Relaxed structures: Ba4SnF10

Films of Ba4SnF10 were cut with (100) or (101) faces. Each has the bulk's composition, and bare surfaces. Indices refer to the conventional cell of the ordered crystal (I4/m). On the cubic axes of the simpler crystal in which Sn and Ba aren't told apart, (100) is of the type {310} and (101) is of the type {531}. The in-plane lattice was held at the bulk's, and all atoms relaxed.

Ba4SnF10 (I4/m), relaxed in PBEsol (GPAW):
{"group": "I4/m", "cell": {"a": 9.623, "c": 6.091}, "sites": [["Ba", "8h", 0.1007, 0.7023, 0.5], ["F", "4d", 0, 0.5, 0.25], ["F", "16i", 0.097, 0.1936, 0.241], ["Sn", "2a", 0, 0, 0]]}

The (100) surface of Ba4SnF10 (I4/m), 9.6 Å film, relaxed in r2SCAN (VASP):
30
Lattice="9.66 0 0 0 6.1162 0 0 0 21.664" pbc="T T F"
F 3.817 1.733 6.622
Ba 8.378 3.058 6.553
F 3.817 4.383 6.622
F 6.648 1.64 7.401
F 6.648 4.477 7.401
Ba 2.201 0 7.5
F 0.041 1.525 7.948
F 0.041 4.591 7.948
Sn 4.715 3.058 8.035
Ba 7.552 0 9.37
F 2.868 1.464 9.399
F 2.868 4.653 9.399
Ba 0.98 3.058 10.274
F 5.816 1.443 10.651
F 5.816 4.673 10.651
F 8.674 1.615 11.013
F 8.674 4.501 11.013
Ba 3.85 0 11.39
F 1.962 1.595 12.265
Ba 6.938 3.058 12.294
F 1.962 4.522 12.265
Sn 0.115 0 13.629
F 4.789 1.533 13.716
F 4.789 4.583 13.716
Ba 2.629 3.058 14.164
F 7.842 1.419 14.263
F 7.842 4.698 14.263
F 1.013 1.325 15.042
F 1.013 4.791 15.042
Ba 6.112 0 15.111

The (100) surface of Ba4SnF10 (I4/m), 9.6 Å film, relaxed in PBEsol (GPAW):
30
Lattice="9.6234 0 0 0 6.0901 0 0 0 21.664" pbc="T T F"
F 3.779 1.72 6.603
Ba 8.335 3.045 6.588
F 3.779 4.37 6.603
F 6.613 1.623 7.434
F 6.613 4.468 7.434
Ba 2.189 0 7.519
F 0.038 1.519 7.977
Sn 4.672 3.045 8.018
F 0.038 4.571 7.977
Ba 7.522 0 9.387
F 2.871 1.467 9.403
F 2.871 4.623 9.403
Ba 0.974 3.045 10.283
F 5.785 1.447 10.625
F 5.785 4.643 10.625
F 8.65 1.598 11.039
F 8.65 4.492 11.039
Ba 3.837 0 11.381
F 1.941 1.578 12.261
Ba 6.913 3.045 12.277
F 1.941 4.512 12.261
Sn 0.14 0 13.646
F 4.773 1.526 13.687
F 4.773 4.564 13.687
Ba 2.623 3.045 14.145
F 7.822 1.423 14.23
F 7.822 4.668 14.23
Ba 6.1 0 15.076
F 1.033 1.325 15.061
F 1.033 4.765 15.061

The (101) surface of Ba4SnF10 (I4/m), 10.3 Å film, relaxed in r2SCAN (VASP):
30
Lattice="7.484 -0.0002 0 -1.2495 7.379 0 0 0 22.5945" pbc="T T F"
F 3.427 0.242 6.194
Ba 3.597 5.615 6.614
F 5.414 3.772 6.798
F 1.36 5.25 7.598
Ba 1.443 0.186 7.794
F 5.204 6.825 8.04
F -0.106 2.312 8.106
Sn 5.248 2.446 8.427
F 3.772 4.275 8.875
F 2.28 1.598 9.697
Ba 1.283 3.949 9.807
F 6.106 3.514 10.143
F 0.006 6.275 10.058
Ba 4.935 5.991 10.652
F 4.975 0.837 11.143
F 2.497 5.497 11.451
Ba 2.537 0.342 11.942
F 7.466 0.058 12.537
F 1.366 2.819 12.451
Ba 6.19 2.385 12.787
F 5.192 4.735 12.898
F 3.7 2.059 13.72
Sn 2.224 3.887 14.168
F 0.094 4.022 14.488
F 1.018 6.887 14.554
Ba 6.029 6.147 14.801
F 6.112 1.083 14.996
F 2.058 2.562 15.797
Ba 3.875 0.718 15.98
F 4.045 6.091 16.401

The (101) surface of Ba4SnF10 (I4/m), 10.3 Å film, relaxed in PBEsol (GPAW):
30
Lattice="7.455 0.0003 0 -1.2441 7.3505 0 0 0 22.5945" pbc="T T F"
F 3.454 0.307 6.317
Ba 3.568 5.597 6.663
F 5.301 3.685 6.754
F 1.317 5.231 7.594
Ba 1.418 0.199 7.818
F -0.11 2.326 8.099
F 5.155 6.826 8.084
Sn 5.22 2.425 8.447
F 3.744 4.284 8.898
F 2.301 1.612 9.678
Ba 1.27 3.945 9.811
F 0.002 6.267 10.059
F 6.096 3.509 10.183
Ba 4.912 5.954 10.674
F 4.967 0.831 11.124
F 2.476 5.478 11.471
Ba 2.531 0.355 11.92
F 1.347 2.801 12.412
F 7.442 0.042 12.536
Ba 6.174 2.364 12.784
F 5.143 4.697 12.917
F 3.699 2.026 13.696
Sn 2.223 3.884 14.147
F 0.099 3.983 14.496
F 1.044 6.833 14.51
Ba 6.025 6.111 14.776
F 6.127 1.079 15.001
F 2.142 2.625 15.84
Ba 3.875 0.712 15.931
F 3.99 6.002 16.278
